Relaxed structures: GaAl3N3P

Films of GaAl3N3P with (11-20) faces were cut to different thicknesses. Each has the bulk's composition, and bare surfaces. Indices refer to the conventional cell of the ordered crystal (P3m1). The in-plane lattice was held at the bulk's, and all atoms relaxed.

The (11-20) surface of GaAl3N3P (P3m1), 4.9 Å film, relaxed in PBE (VASP):
24
Lattice="10.8802 0 0 0 5.7161 0 0 0 16.2991" pbc="T T F"
P 8.844 1.211 5.91
Ga 7.802 4.946 6.439
N 3.432 0.912 6.64
N 0.937 4.767 6.645
N 5.937 4.806 6.616
Al 0.126 0.679 6.743
Al 5.221 0.754 6.791
Al 2.726 4.953 6.788
N 0.815 1.841 8.15
Ga 7.993 1.756 8.15
Al 2.802 1.887 8.15
N 5.959 1.909 8.15
Al 0.407 3.744 8.15
N 3.418 3.757 8.15
Al 5.398 3.79 8.15
P 8.917 3.856 8.15
Al 5.221 0.754 9.508
Al 2.726 4.953 9.511
Al 0.126 0.679 9.556
N 3.432 0.912 9.659
N 0.937 4.767 9.655
N 5.937 4.806 9.684
Ga 7.802 4.946 9.86
P 8.844 1.211 10.389

The (11-20) surface of GaAl3N3P (P3m1), 6.6 Å film, relaxed in PBE (VASP):
32
Lattice="10.8802 0 0 0 5.7161 0 0 0 17.9486" pbc="T T F"
P 8.864 1.187 5.722
Ga 7.842 4.994 6.455
N 3.434 0.877 6.692
N 5.986 4.826 6.695
Al 0.052 0.713 6.838
N 0.898 4.824 6.767
Al 5.204 0.731 6.88
Al 2.682 4.967 6.915
Ga 7.902 1.81 7.856
N 0.86 1.864 8.126
Al 2.808 1.904 8.099
N 5.915 1.913 8.139
Al 5.382 3.781 8.122
P 8.89 3.838 8.139
Al 0.374 3.734 8.154
N 3.41 3.765 8.178
Al 0.374 0.876 9.794
N 3.41 0.907 9.771
Al 5.382 0.923 9.826
P 8.89 0.98 9.81
N 0.86 4.722 9.822
Al 2.808 4.762 9.849
N 5.915 4.771 9.809
Ga 7.902 4.668 10.092
Al 2.682 2.109 11.034
Al 0.052 3.572 11.11
Al 5.204 3.589 11.069
N 0.898 1.966 11.182
N 5.986 1.968 11.254
N 3.434 3.735 11.257
Ga 7.842 2.136 11.494
P 8.864 4.045 12.226

The (11-20) surface of GaAl3N3P (P3m1), 8.2 Å film, relaxed in PBE (VASP):
40
Lattice="10.8802 0 0 0 5.7161 0 0 0 19.5982" pbc="T T F"
P 8.858 1.217 5.706
Ga 7.798 4.998 6.316
N 3.425 0.897 6.736
N 5.956 4.827 6.688
N 0.899 4.837 6.782
Al 0.037 0.719 6.868
Al 5.194 0.737 6.904
Al 2.68 4.979 6.927
Ga 7.915 1.809 7.855
P 8.897 3.844 7.938
Al 5.367 3.787 8.145
N 0.851 1.878 8.193
Al 2.804 1.904 8.17
N 5.92 1.916 8.181
Al 0.372 3.757 8.192
N 3.413 3.762 8.195
Al 0.415 0.87 9.799
N 3.383 0.949 9.799
Al 5.351 0.945 9.799
P 8.886 0.968 9.799
N 0.929 4.697 9.799
Al 2.872 4.74 9.799
N 5.831 4.747 9.799
Ga 7.822 4.671 9.799
N 0.851 1.878 11.405
Al 2.804 1.904 11.429
N 5.92 1.916 11.417
Al 0.372 3.757 11.406
N 3.413 3.762 11.403
Al 5.367 3.787 11.453
Ga 7.915 1.809 11.743
P 8.897 3.844 11.66
Al 0.037 0.719 12.73
Al 5.194 0.737 12.694
Al 2.68 4.979 12.671
N 0.899 4.837 12.816
N 3.425 0.897 12.862
N 5.956 4.827 12.91
Ga 7.798 4.998 13.282
P 8.858 1.217 13.892
